Relaxed structures: La2PbSnO6

In La2PbSnO6, every La atom was replaced by Al, Sc or Bi. Each began in the structure of La2PbSnO6, and the atoms and the lattice relaxed within its symmetry.

Al2PbSnO6 (P4/mmm), unstable to distortion according to a learned potential, relaxed in PBEsol (VASP):
{"group": "P4/mmm", "cell": {"a": 4.079, "c": 8.195}, "sites": [["Al", "2h", 0.5, 0.5, 0.2321], ["O", "2e", 0, 0.5, 0.5], ["O", "2f", 0, 0.5, 0], ["O", "2g", 0, 0, 0.241], ["Pb", "1b", 0, 0, 0.5], ["Sn", "1a", 0, 0, 0]]}

Sc2PbSnO6 (P4/mmm), unstable to distortion according to a learned potential, relaxed in PBEsol (VASP):
{"group": "P4/mmm", "cell": {"a": 4.119, "c": 8.246}, "sites": [["O", "2e", 0, 0.5, 0.5], ["O", "2f", 0, 0.5, 0], ["O", "2g", 0, 0, 0.2354], ["Pb", "1b", 0, 0, 0.5], ["Sc", "2h", 0.5, 0.5, 0.2105], ["Sn", "1a", 0, 0, 0]]}

Bi2PbSnO6 (P4/mmm), unstable to distortion according to a learned potential, relaxed in PBEsol (VASP):
{"group": "P4/mmm", "cell": {"a": 4.181, "c": 8.409}, "sites": [["Bi", "2h", 0.5, 0.5, 0.2419], ["O", "2e", 0, 0.5, 0.5], ["O", "2f", 0, 0.5, 0], ["O", "2g", 0, 0, 0.2379], ["Pb", "1b", 0, 0, 0.5], ["Sn", "1a", 0, 0, 0]]}
